Crystal record: Ag3Au3InSn (P3m1)

Ag3Au3InSn was built from Ag3Cu3Sn2 (P-6m2; itself made from Cu3Sn by substitution) by replacing Cu by Au, then making a 2 + 2 superlattice of Sn and In (0001) planes.

VASP relaxed the cell in r2SCAN, with PBE PAW potentials (Ag, In_d, Sn_d, Au), a 450 eV cutoff, Gaussian smearing of 0.1 eV. A copy was also relaxed with PBEsol (VASP) and the machine-learned potential PET-OMAD-S.

Computing times, on virtual CPUs of a shared Intel Xeon server
Method | k-points | One run
r2SCAN (VASP) | 7×7×4 | not given
r2SCAN (GPAW) | 7×7×4 | 23 min on 8 CPUs
PBEsol (VASP) | 7×7×4 | not given
PET-OMAD-S | n/a | under 1 s on 1 CPU
One run is the wall time to compute the 16-atom cell from scratch, at fixed geometry with those k-points, plus any analysis of its bands, orbitals and charges, which differs between methods.

The density of states is a broadened average over interpolated bands, and can be 20% or more from the value at the Fermi level itself. A review of the runs doubts the density of states, as the average over energy may be far from the value at the Fermi level itself, and can even change the other way.

Property | Method and value
Formation energy (eV/atom) | r2SCAN gives −0.060, PBEsol gives −0.093, PET-OMAD-S gives −0.084
Volume per atom (Å³) | r2SCAN gives 18.69, PBEsol gives 18.07, PET-OMAD-S gives 18.06
Bulk modulus (GPa) | PET-OMAD-S gives 105
Density of states within 0.4 eV of E_F (states/eV per atom) | r2SCAN gives 0.28, PBEsol gives 0.30

It has no band gap in r2SCAN.

At 0 K, PET-OMAD-S finds no imaginary vibration in a supercell of 64 atoms.

data_Ag3Au3InSn
_symmetry_space_group_name_H-M 'P3m1'
_symmetry_Int_Tables_number 156
_cell_length_a 6.023
_cell_length_b 6.023
_cell_length_c 9.521
_cell_angle_alpha 90
_cell_angle_beta 90
_cell_angle_gamma 120
loop_
_atom_site_label
_atom_site_fract_x
_atom_site_fract_y
_atom_site_fract_z
Au1 0.5029 0.0058 0.2477
Au2 0.5034 0.0068 0.7525
Ag1 0.3353 0.1677 0.0013
Ag2 0.337 0.1685 0.4985
In1 0.3333 0.6667 0.0008
Sn1 0.3333 0.6667 0.4987
In2 0 0 0.2498
Sn2 0 0 0.7507